Relaxed structures: WO3

A uniaxial stress strained WO3 along [100]. Positive strain is tensile. The atoms and the rest of the lattice relaxed, so that the only stress is the imposed one.

WO3 (P21/c), relaxed in r2SCAN+rVV10:
{"group": "P2_1/c", "cell": {"a": 7.515, "b": 7.313, "c": 10.541, "beta": 133.71}, "sites": [["O", "4e", 0.0023, 0.248, 0.7939], ["O", "4e", 0.2447, 0.0444, 0.7497], ["O", "4e", 0.2493, 0.5442, 0.494], ["O", "4e", 0.2542, 0.0432, 0.2493], ["O", "4e", 0.2601, 0.5434, 0.006], ["O", "4e", 0.4991, 0.7472, 0.7929], ["W", "4e", 0.0502, 0.0092, 0.2798], ["W", "4e", 0.4941, 0.0041, 0.2198]]}

WO3 (P21/c), -1% uniaxial strain along [100], relaxed in r2SCAN:
{"group": "P2_1/c", "cell": {"a": 7.417, "b": 7.54, "c": 10.727, "beta": 133.72}, "sites": [["O", "4e", 0.0405, 0.7428, 0.256], ["O", "4e", 0.2166, 0.0077, 0.995], ["O", "4e", 0.2267, 0.5086, 0.005], ["O", "4e", 0.2766, 0.0329, 0.7784], ["O", "4e", 0.2802, 0.0329, 0.2784], ["O", "4e", 0.4725, 0.7428, 0.7569], ["W", "4e", 0.0428, 0.522, 0.7816], ["W", "4e", 0.4796, 0.0218, 0.2184]]}

WO3 (P21/c), -1% uniaxial strain along [100], relaxed in HSE06 (doubtful):
{"group": "P2_1/c", "cell": {"a": 7.562, "b": 7.538, "c": 10.807, "beta": 134.37}, "sites": [["O", "4e", 0.0213, 0.2451, 0.2518], ["O", "4e", 0.242, 0.5039, 0.9963], ["O", "4e", 0.2496, 0.0058, 0.0038], ["O", "4e", 0.255, 0.518, 0.7578], ["O", "4e", 0.2608, 0.5176, 0.2579], ["O", "4e", 0.4839, 0.2452, 0.7537], ["W", "4e", 0.048, 0.0183, 0.7778], ["W", "4e", 0.4921, 0.518, 0.222]]}

WO3 (P21/c), -2% uniaxial strain along [100], relaxed in r2SCAN:
{"group": "P2_1/c", "cell": {"a": 7.342, "b": 7.442, "c": 10.574, "beta": 132.87}, "sites": [["O", "4e", 0.012, 0.7497, 0.7204], ["O", "4e", 0.214, 0.533, 0.9947], ["O", "4e", 0.2234, 0.5317, 0.5068], ["O", "4e", 0.2778, 0.0438, 0.2806], ["O", "4e", 0.2826, 0.0307, 0.7813], ["O", "4e", 0.496, 0.2491, 0.7124], ["W", "4e", 0.0363, 0.011, 0.7863], ["W", "4e", 0.4694, 0.0083, 0.7137]]}

WO3 (P21/c), -2% uniaxial strain along [100], relaxed in PBEsol:
{"group": "P2_1/c", "cell": {"a": 7.489, "b": 7.499, "c": 10.738, "beta": 133.76}, "sites": [["O", "4e", 0.0155, 0.7488, 0.2351], ["O", "4e", 0.2327, 0.5156, 0.9944], ["O", "4e", 0.243, 0.5143, 0.506], ["O", "4e", 0.2605, 0.0331, 0.264], ["O", "4e", 0.2675, 0.0275, 0.7643], ["O", "4e", 0.4879, 0.749, 0.2679], ["W", "4e", 0.0408, 0.012, 0.7803], ["W", "4e", 0.4838, 0.0093, 0.7197]]}

WO3 (P21/c), -2% uniaxial strain along [100], relaxed in r2SCAN+rVV10:
{"group": "P2_1/c", "cell": {"a": 7.183, "b": 7.345, "c": 10.313, "beta": 132.27}, "sites": [["O", "4e", 0.0208, 0.7495, 0.2145], ["O", "4e", 0.1969, 0.5432, 0.9936], ["O", "4e", 0.21, 0.5419, 0.5097], ["O", "4e", 0.2906, 0.0549, 0.2947], ["O", "4e", 0.297, 0.0411, 0.7963], ["O", "4e", 0.4895, 0.2497, 0.6991], ["W", "4e", 0.0332, 0.0099, 0.7885], ["W", "4e", 0.4636, 0.0074, 0.7114]]}

WO3 (P21/c), -3% uniaxial strain along [100], relaxed in r2SCAN:
{"group": "P2_1/c", "cell": {"a": 7.267, "b": 7.423, "c": 10.512, "beta": 132.5}, "sites": [["O", "4e", 0.0184, 0.7492, 0.7212], ["O", "4e", 0.2079, 0.5333, 0.9944], ["O", "4e", 0.2179, 0.5321, 0.5075], ["O", "4e", 0.2823, 0.0497, 0.285], ["O", "4e", 0.2868, 0.0341, 0.7861], ["O", "4e", 0.4981, 0.2486, 0.7107], ["W", "4e", 0.0331, 0.0102, 0.7874], ["W", "4e", 0.4648, 0.0084, 0.7125]]}

WO3 (P21/c), -3% uniaxial strain along [100], relaxed in PBEsol:
{"group": "P2_1/c", "cell": {"a": 7.413, "b": 7.492, "c": 10.668, "beta": 133.31}, "sites": [["O", "4e", 0.0164, 0.7491, 0.23], ["O", "4e", 0.2274, 0.5208, 0.994], ["O", "4e", 0.2379, 0.5196, 0.5067], ["O", "4e", 0.2652, 0.0393, 0.2675], ["O", "4e", 0.2696, 0.0302, 0.7679], ["O", "4e", 0.4904, 0.7496, 0.2738], ["W", "4e", 0.0348, 0.0126, 0.7822], ["W", "4e", 0.4752, 0.01, 0.7178]]}

WO3 (P21/c), -3% uniaxial strain along [100], relaxed in r2SCAN+rVV10:
{"group": "P2_1/c", "cell": {"a": 7.11, "b": 7.328, "c": 10.255, "beta": 131.86}, "sites": [["O", "4e", 0.026, 0.7499, 0.2156], ["O", "4e", 0.1929, 0.5435, 0.9932], ["O", "4e", 0.2068, 0.5419, 0.5105], ["O", "4e", 0.2934, 0.0596, 0.2979], ["O", "4e", 0.3004, 0.0436, 0.7998], ["O", "4e", 0.4911, 0.2491, 0.698], ["W", "4e", 0.0323, 0.0094, 0.7898], ["W", "4e", 0.4608, 0.0067, 0.71]]}

WO3 (P21/c), -3% uniaxial strain along [100], relaxed in HSE06 (doubtful):
{"group": "P2_1/c", "cell": {"a": 7.409, "b": 7.522, "c": 10.73, "beta": 133.22}, "sites": [["O", "4e", 0.0043, 0.7484, 0.7301], ["O", "4e", 0.2327, 0.5188, 0.9958], ["O", "4e", 0.2396, 0.5179, 0.5046], ["O", "4e", 0.2627, 0.031, 0.2645], ["O", "4e", 0.2664, 0.0155, 0.765], ["O", "4e", 0.4994, 0.748, 0.7719], ["W", "4e", 0.0385, 0.0128, 0.7847], ["W", "4e", 0.4733, 0.0112, 0.7155]]}

WO3 (P21/c), -3% uniaxial strain along [100], other dimensions held, relaxed in r2SCAN:
{"group": "P2_1/c", "cell": {"a": 7.267, "b": 7.406, "c": 10.488, "beta": 132.84}, "sites": [["O", "4e", 0.0163, 0.7499, 0.7188], ["O", "4e", 0.2039, 0.5367, 0.494], ["O", "4e", 0.2156, 0.5352, 0.0079], ["O", "4e", 0.2855, 0.0483, 0.7886], ["O", "4e", 0.291, 0.0349, 0.2898], ["O", "4e", 0.4934, 0.2493, 0.2073], ["W", "4e", 0.0346, 0.0109, 0.2871], ["W", "4e", 0.4664, 0.0081, 0.2128]]}

WO3 (P21/c), -3% uniaxial strain along [100], other dimensions held, relaxed in PBEsol:
{"group": "P2_1/c", "cell": {"a": 7.413, "b": 7.515, "c": 10.619, "beta": 134.02}, "sites": [["O", "4e", 0.0095, 0.7474, 0.7268], ["O", "4e", 0.2125, 0.5254, 0.4939], ["O", "4e", 0.2246, 0.5242, 0.0068], ["O", "4e", 0.2782, 0.0324, 0.7818], ["O", "4e", 0.2854, 0.0276, 0.2825], ["O", "4e", 0.4975, 0.2479, 0.7202], ["W", "4e", 0.0365, 0.0154, 0.2805], ["W", "4e", 0.4795, 0.0125, 0.2195]]}

WO3 (P21/c), -3% uniaxial strain along [100], other dimensions held, relaxed in r2SCAN+rVV10:
{"group": "P2_1/c", "cell": {"a": 7.11, "b": 7.339, "c": 10.283, "beta": 132.13}, "sites": [["O", "4e", 0.0252, 0.7499, 0.7156], ["O", "4e", 0.1916, 0.5437, 0.4931], ["O", "4e", 0.2061, 0.5422, 0.0103], ["O", "4e", 0.2947, 0.0588, 0.7988], ["O", "4e", 0.3015, 0.0428, 0.3007], ["O", "4e", 0.4895, 0.2492, 0.1976], ["W", "4e", 0.0322, 0.0098, 0.2895], ["W", "4e", 0.4609, 0.0073, 0.2103]]}

WO3 (P21/c), -3% uniaxial strain along [100], other dimensions held, relaxed in HSE06 (doubtful):
{"group": "P2_1/c", "cell": {"a": 7.41, "b": 7.503, "c": 10.663, "beta": 133.89}, "sites": [["O", "4e", 0.003, 0.7493, 0.7263], ["O", "4e", 0.2197, 0.5242, 0.495], ["O", "4e", 0.2295, 0.5228, 0.0055], ["O", "4e", 0.2733, 0.0293, 0.7765], ["O", "4e", 0.2799, 0.0199, 0.2772], ["O", "4e", 0.4949, 0.2499, 0.2221], ["W", "4e", 0.0415, 0.0152, 0.2833], ["W", "4e", 0.4787, 0.0121, 0.2169]]}
